Relaxed structures: Cd2MgSSe2

In Cd2MgSSe2, every Cd atom was replaced by Ge or Hg. Each began in the structure of Cd2MgSSe2, and the atoms and the lattice relaxed within its symmetry.

Cd2MgSSe2 (P-3m1), relaxed in PBEsol (VASP):
{"group": "P-3m1", "cell": {"a": 3.895, "c": 9.517}, "sites": [["Cd", "2d", "1/3", "2/3", 0.8384], ["Mg", "1b", 0, 0, 0.5], ["S", "1a", 0, 0, 0], ["Se", "2d", "1/3", "2/3", 0.337]]}

Cd2MgSSe2 (P-3m1), relaxed in SCAN+rVV10 (VASP):
{"group": "P-3m1", "cell": {"a": 3.898, "c": 9.572}, "sites": [["Cd", "2d", "1/3", "2/3", 0.8378], ["Mg", "1b", 0, 0, 0.5], ["S", "1a", 0, 0, 0], ["Se", "2d", "1/3", "2/3", 0.3386]]}

Cd2MgSSe2 (P-3m1), relaxed in B1WC (VASP):
{"group": "P-3m1", "cell": {"a": 3.884, "c": 9.499}, "sites": [["Cd", "2d", "1/3", "2/3", 0.8381], ["Mg", "1b", 0, 0, 0.5], ["S", "1a", 0, 0, 0], ["Se", "2d", "1/3", "2/3", 0.3372]]}

Ge2MgSSe2 (P-3m1), relaxed in r2SCAN (VASP):
{"group": "P-3m1", "cell": {"a": 3.908, "c": 9.518}, "sites": [["Ge", "2d", "1/3", "2/3", 0.8415], ["Mg", "1b", 0, 0, 0.5], ["S", "1a", 0, 0, 0], ["Se", "2d", "1/3", "2/3", 0.3369]]}

Ge2MgSSe2 (P-3m1), relaxed in SCAN+rVV10 (VASP):
{"group": "P-3m1", "cell": {"a": 3.892, "c": 9.495}, "sites": [["Ge", "2d", "1/3", "2/3", 0.8415], ["Mg", "1b", 0, 0, 0.5], ["S", "1a", 0, 0, 0], ["Se", "2d", "1/3", "2/3", 0.3373]]}

Ge2MgSSe2 (P-3m1), relaxed in B1WC (VASP):
{"group": "P-3m1", "cell": {"a": 3.874, "c": 9.415}, "sites": [["Ge", "2d", "1/3", "2/3", 0.8421], ["Mg", "1b", 0, 0, 0.5], ["S", "1a", 0, 0, 0], ["Se", "2d", "1/3", "2/3", 0.3355]]}

Hg2MgSSe2 (P-3m1), unstable to distortion according to a learned potential, relaxed in LDA (GPAW):
{"group": "P-3m1", "cell": {"a": 3.892, "c": 9.48}, "sites": [["Hg", "2d", "1/3", "2/3", 0.8385], ["Mg", "1b", 0, 0, 0.5], ["S", "1a", 0, 0, 0], ["Se", "2d", "1/3", "2/3", 0.3407]]}

Hg2MgSSe2 (P-3m1), unstable to distortion according to a learned potential, relaxed in r2SCAN (VASP):
{"group": "P-3m1", "cell": {"a": 3.962, "c": 9.683}, "sites": [["Hg", "2d", "1/3", "2/3", 0.8377], ["Mg", "1b", 0, 0, 0.5], ["S", "1a", 0, 0, 0], ["Se", "2d", "1/3", "2/3", 0.3431]]}

Hg2MgSSe2 (P-3m1), unstable to distortion according to a learned potential, relaxed in SCAN+rVV10 (VASP):
{"group": "P-3m1", "cell": {"a": 3.944, "c": 9.614}, "sites": [["Hg", "2d", "1/3", "2/3", 0.838], ["Mg", "1b", 0, 0, 0.5], ["S", "1a", 0, 0, 0], ["Se", "2d", "1/3", "2/3", 0.3427]]}

Hg2MgSSe2 (P-3m1), held on the lattice of Cd2MgSSe2, relaxed in PBEsol (VASP):
{"group": "P-3m1", "cell": {"a": 3.895, "c": 9.516}, "sites": [["Hg", "2d", "1/3", "2/3", 0.8385], ["Mg", "1b", 0, 0, 0.5], ["S", "1a", 0, 0, 0], ["Se", "2d", "1/3", "2/3", 0.3413]]}

Hg2MgSSe2 (P-3m1), held on the lattice of Cd2MgSSe2, relaxed in r2SCAN (VASP):
{"group": "P-3m1", "cell": {"a": 3.923, "c": 9.601}, "sites": [["Hg", "2d", "1/3", "2/3", 0.8375], ["Mg", "1b", 0, 0, 0.5], ["S", "1a", 0, 0, 0], ["Se", "2d", "1/3", "2/3", 0.3434]]}

Hg2MgSSe2 (P-3m1), held on the lattice of Cd2MgSSe2, relaxed in SCAN+rVV10 (VASP):
{"group": "P-3m1", "cell": {"a": 3.898, "c": 9.572}, "sites": [["Hg", "2d", "1/3", "2/3", 0.8378], ["Mg", "1b", 0, 0, 0.5], ["S", "1a", 0, 0, 0], ["Se", "2d", "1/3", "2/3", 0.3431]]}
